Computed properties of Mn2SiMoC4 (P3m1)

This crystal was built from Ti2SiMoC4 (P3m1; itself made from SiC by substitution) by replacing Ti by Mn.

How was it computed?
We optimised the atoms and lattice with plane-wave r2SCAN in our DFT code, keeping the symmetry. For comparison we relaxed it with the hybrid HSE06 (our DFT code).

Computing times, on virtual CPUs of a shared AMD EPYC server
Method | k-points | One run
r2SCAN (our DFT code) | 15×15×4 | 2.8 min on 1 CPU
LAK (VASP) | 15×15×4 | not given
mBEEF (VASP) | 15×15×4 | not given
HSE06 (our DFT code) | 12×12×3 | 3.7 min on 8 CPUs
PBEsol+DMFT (w2dynamics) | 16×16×4 | not given
One run is the wall time to compute the 8-atom cell from scratch, at fixed geometry with those k-points, plus any analysis of its bands, orbitals and charges, which differs between methods. DMFT's k-points and times are for primitive cells, which can have fewer atoms, and one run covers its bands and all the iterations of its loop.

r2SCAN tends to overstate a metal's moments. The formation energy's elemental references include diamond-cubic C and antiferromagnetic fcc Mn. HSE06 tends to make a metal's bands too wide and its moments too large, so a GGA is often nearer to measurement. Bulk Mn2SiMoC4 was computed with parallel spins. At its relaxed geometry under PBEsol, the lower of two antiparallel starts ends within 15 meV per magnetic atom, so the true order is left open. That test may not hold for r2SCAN, which finds much larger moments.

Where are the atoms?
{"space_group": "P3m1 (No. 156)", "abc_angstrom": [3.15, 3.15, 10.628], "angles": [90, 90, 120], "sites": [["C", "1c", 0.6667, 0.3333, 0.7578], ["C", "1b", 0.3333, 0.6667, 0.2441], ["C", "1a", 0, 0, 0.4894], ["C", "1a", 0, 0, 0.0132], ["Si", "1a", 0, 0, 0.1934], ["Mn", "1c", 0.6667, 0.3333, 0.9423], ["Mn", "1b", 0.3333, 0.6667, 0.4332], ["Mo", "1a", 0, 0, 0.6786]]}

What does the calculation predict?
Method | Formation energy (eV/atom) | Spin moment per atom (μB) | Volume per atom (Å³)
r2SCAN | 0.233 | 0.78 | 11.41
HSE06 | 0.495 | 0.84 | 11.66

It has no band gap in r2SCAN, and the states at the Fermi level are mainly Mn d and Mo d. It has none in HSE06 either. PBEsol in our DFT code disagrees on the spin moment per atom, giving 0.47 μB. BLYP in the program VASP disagrees on the spin moment per atom, giving 0.56 μB. Dynamical mean-field theory (PBEsol+DMFT in w2dynamics; U = 6 eV and J = 0.76 eV on Mn d; U = 3.2 eV and J = 0.53 eV on Mo d) describes the paramagnet at 600 K. Such results depend on U and J. The paramagnet is a bad metal, in which d electrons of Mn scatter too strongly to form quasiparticles, so it has no mass enhancement. It has unscreened d moments of up to 2.1 μB.

What is known of its stability?
At 0 K, r2SCAN finds no imaginary vibration at the zone centre. In r2SCAN it is unstable against its elements.